Relaxed structures: MgBeZn2Te4

In MgBeZn2Te4, every Te atom was replaced by O, S or Se. Each began in the structure of MgBeZn2Te4, and the atoms and the lattice relaxed within its symmetry.

MgBeZn2Te4 (P3m1), relaxed in PBEsol+U (VASP):
{"group": "P3m1", "cell": {"a": 4.24, "c": 14.171}, "sites": [["Be", "1a", 0, 0, 0.2583], ["Mg", "1c", "2/3", "1/3", 0.0093], ["Te", "1a", 0, 0, 0.4307], ["Te", "1a", 0, 0, 0.927], ["Te", "1c", "2/3", "1/3", 0.2067], ["Te", "1c", "2/3", "1/3", 0.6796], ["Zn", "1a", 0, 0, 0.7431], ["Zn", "1c", "2/3", "1/3", 0.4952]]}

MgBeZn2Te4 (P3m1), relaxed in MS1 (VASP):
{"group": "P3m1", "cell": {"a": 4.284, "c": 14.274}, "sites": [["Be", "1a", 0, 0, 0.2587], ["Mg", "1c", "2/3", "1/3", 0.009], ["Te", "1a", 0, 0, 0.4304], ["Te", "1a", 0, 0, 0.9287], ["Te", "1c", "2/3", "1/3", 0.2064], ["Te", "1c", "2/3", "1/3", 0.6795], ["Zn", "1a", 0, 0, 0.7435], ["Zn", "1c", "2/3", "1/3", 0.4938]]}

MgBeZn2O4 (P3m1), unstable to distortion according to a learned potential, relaxed in PBEsol (our DFT code):
{"group": "P3m1", "cell": {"a": 3.11, "c": 10.139}, "sites": [["Be", "1a", 0, 0, 0.2566], ["Mg", "1c", "2/3", "1/3", 0.0126], ["O", "1a", 0, 0, 0.4132], ["O", "1a", 0, 0, 0.9444], ["O", "1c", "2/3", "1/3", 0.2074], ["O", "1c", "2/3", "1/3", 0.678], ["Zn", "1a", 0, 0, 0.7523], ["Zn", "1c", "2/3", "1/3", 0.4856]]}

MgBeZn2O4 (P3m1), unstable to distortion according to a learned potential, relaxed in PBEsol+U (VASP):
{"group": "P3m1", "cell": {"a": 3.087, "c": 9.998}, "sites": [["Be", "1a", 0, 0, 0.2583], ["Mg", "1c", "2/3", "1/3", 0.0107], ["O", "1a", 0, 0, 0.4179], ["O", "1a", 0, 0, 0.9407], ["O", "1c", "2/3", "1/3", 0.2085], ["O", "1c", "2/3", "1/3", 0.6786], ["Zn", "1a", 0, 0, 0.749], ["Zn", "1c", "2/3", "1/3", 0.4864]]}

MgBeZn2O4 (P3m1), unstable to distortion according to a learned potential, relaxed in MS1 (VASP):
{"group": "P3m1", "cell": {"a": 3.129, "c": 10.174}, "sites": [["Be", "1a", 0, 0, 0.2565], ["Mg", "1c", "2/3", "1/3", 0.0124], ["O", "1a", 0, 0, 0.4123], ["O", "1a", 0, 0, 0.9456], ["O", "1c", "2/3", "1/3", 0.2062], ["O", "1c", "2/3", "1/3", 0.6785], ["Zn", "1a", 0, 0, 0.7524], ["Zn", "1c", "2/3", "1/3", 0.486]]}

MgBeZn2S4 (P3m1), relaxed in PBEsol (our DFT code):
{"group": "P3m1", "cell": {"a": 3.737, "c": 12.4}, "sites": [["Be", "1a", 0, 0, 0.2581], ["Mg", "1c", "2/3", "1/3", 0.01], ["S", "1a", 0, 0, 0.4267], ["S", "1a", 0, 0, 0.9306], ["S", "1c", "2/3", "1/3", 0.2079], ["S", "1c", "2/3", "1/3", 0.679], ["Zn", "1a", 0, 0, 0.7449], ["Zn", "1c", "2/3", "1/3", 0.4928]]}

MgBeZn2S4 (P3m1), relaxed in PBEsol+U (VASP):
{"group": "P3m1", "cell": {"a": 3.72, "c": 12.35}, "sites": [["Be", "1a", 0, 0, 0.2589], ["Mg", "1c", "2/3", "1/3", 0.0095], ["S", "1a", 0, 0, 0.4284], ["S", "1a", 0, 0, 0.9288], ["S", "1c", "2/3", "1/3", 0.2081], ["S", "1c", "2/3", "1/3", 0.679], ["Zn", "1a", 0, 0, 0.7439], ["Zn", "1c", "2/3", "1/3", 0.4934]]}

MgBeZn2S4 (P3m1), relaxed in MS1 (VASP):
{"group": "P3m1", "cell": {"a": 3.779, "c": 12.481}, "sites": [["Be", "1a", 0, 0, 0.2582], ["Mg", "1c", "2/3", "1/3", 0.0088], ["S", "1a", 0, 0, 0.4264], ["S", "1a", 0, 0, 0.9323], ["S", "1c", "2/3", "1/3", 0.2063], ["S", "1c", "2/3", "1/3", 0.6798], ["Zn", "1a", 0, 0, 0.7451], ["Zn", "1c", "2/3", "1/3", 0.4931]]}

MgBeZn2Se4 (P3m1), relaxed in PBEsol (our DFT code):
{"group": "P3m1", "cell": {"a": 3.932, "c": 13.071}, "sites": [["Be", "1a", 0, 0, 0.2576], ["Mg", "1c", "2/3", "1/3", 0.0096], ["Se", "1a", 0, 0, 0.4277], ["Se", "1a", 0, 0, 0.9302], ["Se", "1c", "2/3", "1/3", 0.2072], ["Se", "1c", "2/3", "1/3", 0.6794], ["Zn", "1a", 0, 0, 0.7448], ["Zn", "1c", "2/3", "1/3", 0.4935]]}

MgBeZn2Se4 (P3m1), relaxed in PBEsol+U (VASP):
{"group": "P3m1", "cell": {"a": 3.921, "c": 13.038}, "sites": [["Be", "1a", 0, 0, 0.2582], ["Mg", "1c", "2/3", "1/3", 0.0092], ["Se", "1a", 0, 0, 0.429], ["Se", "1a", 0, 0, 0.9288], ["Se", "1c", "2/3", "1/3", 0.2073], ["Se", "1c", "2/3", "1/3", 0.6795], ["Zn", "1a", 0, 0, 0.744], ["Zn", "1c", "2/3", "1/3", 0.494]]}

MgBeZn2Se4 (P3m1), relaxed in r2SCAN+D3(BJ)-ATM (our DFT code):
{"group": "P3m1", "cell": {"a": 3.939, "c": 13.07}, "sites": [["Be", "1a", 0, 0, 0.2574], ["Mg", "1c", "2/3", "1/3", 0.009], ["Se", "1a", 0, 0, 0.4276], ["Se", "1a", 0, 0, 0.9313], ["Se", "1c", "2/3", "1/3", 0.2058], ["Se", "1c", "2/3", "1/3", 0.6798], ["Zn", "1a", 0, 0, 0.7454], ["Zn", "1c", "2/3", "1/3", 0.4936]]}

MgBeZn2Se4 (P3m1), relaxed in MS1 (VASP):
{"group": "P3m1", "cell": {"a": 3.975, "c": 13.153}, "sites": [["Be", "1a", 0, 0, 0.2576], ["Mg", "1c", "2/3", "1/3", 0.0083], ["Se", "1a", 0, 0, 0.4276], ["Se", "1a", 0, 0, 0.9315], ["Se", "1c", "2/3", "1/3", 0.2056], ["Se", "1c", "2/3", "1/3", 0.6803], ["Zn", "1a", 0, 0, 0.7451], ["Zn", "1c", "2/3", "1/3", 0.494]]}
